Trigonal LiBaVF6 from first principles

The starting structure is that of LiSrNiF6 (P-31c), with Ni replaced by V, and Sr replaced by Ba.

VASP relaxed the atoms and the lattice in PBE+U, with PBE PAW potentials (Li_sv, F, V_pv, Ba_sv_GW), a 520 eV cutoff, Gaussian smearing of 0.05 eV, U = 3.25 eV on V d and 5×5×2 k-points along the computed cell's own vectors. r2SCAN was run once at that geometry, with no U, from the same starting spins. The spins are collinear and spin–orbit coupling is left out, so no moment has an orbital part. An atom's moment is the part within a sphere round it, so the atoms' moments needn't add up to the cell's. In a test, such moments on V to Ni lay typically 0.2 to 0.4 μB from measured ordered moments. In a test, a search of spin orders like the one below ended with antiparallel spins for three in four known antiferromagnets, and with parallel ones for seven in eight ferromagnets.

Computing times, on virtual CPUs of a shared Intel Xeon server
Method | k-points | Work | Runs | Total CPU time
PBE+U (VASP) | 5×5×2 | 1 cell of 18 atoms, relaxed | 4 | 42 min
r2SCAN (VASP) | 5×5×2 | 1 cell of 18 atoms, fixed geometry | 1 | 42 min
A total includes any relaxation, mostly from another method's geometry, and further runs for band edges, spin states, other properties or references, whose cells and meshes can differ.

The PBE+U formation energy is against the pure elements, each relaxed by the same method but with no U on V. It includes the fitted corrections of Wang et al. (2021) that the Materials Project uses: −0.462 eV for each F and −1.700 eV for each V. In a test on known compounds, such values lay typically 0.05 eV per atom from measured enthalpies, and over 0.18 in one case of ten. It doesn't show whether the crystal is stable against other compounds.

Net spin moment of the 18-atom cell: PBE+U gives 4.00 μB, r2SCAN gives 4.00 μB
Formation energy: PBE+U gives −3.587 eV/atom
Volume: PBE+U gives 15.59 Å³ per atom

In PBE+U the state given has parallel spins, and a gap at the computed k-points. Its spins started with sizes of 3 μB on V. The crystal was first relaxed from a start with parallel spins, and one other pattern of signs was then tried at that geometry. The first state is the one given. The other had antiparallel spins that cancel, and lay within 1 meV per atom of V of it, above or below. So small a difference leaves the true order open. The relaxation kept the symmetry of the atoms and their starting spins. Any distortions of under 0.02 Å were then averaged out.

The crystal is trigonal, P-31c (No. 163), with a = 5.378 Å, c = 11.208 Å. These and the sites are of the conventional cell, and the computed one has 18 atoms.

Element | Site | Position | Spin moment in PBE+U (μB) | Spin moment in r2SCAN (μB)
Li | 2c | 1/3, 2/3, 1/4 | 0.00 | 0.00
F | 12i | 0.3794, 0.0151, 0.1500 | 0.00 | 0.01
V | 2d | 2/3, 1/3, 1/4 | 1.89 | 1.85
Ba | 2b | 0, 0, 0 | 0.00 | 0.00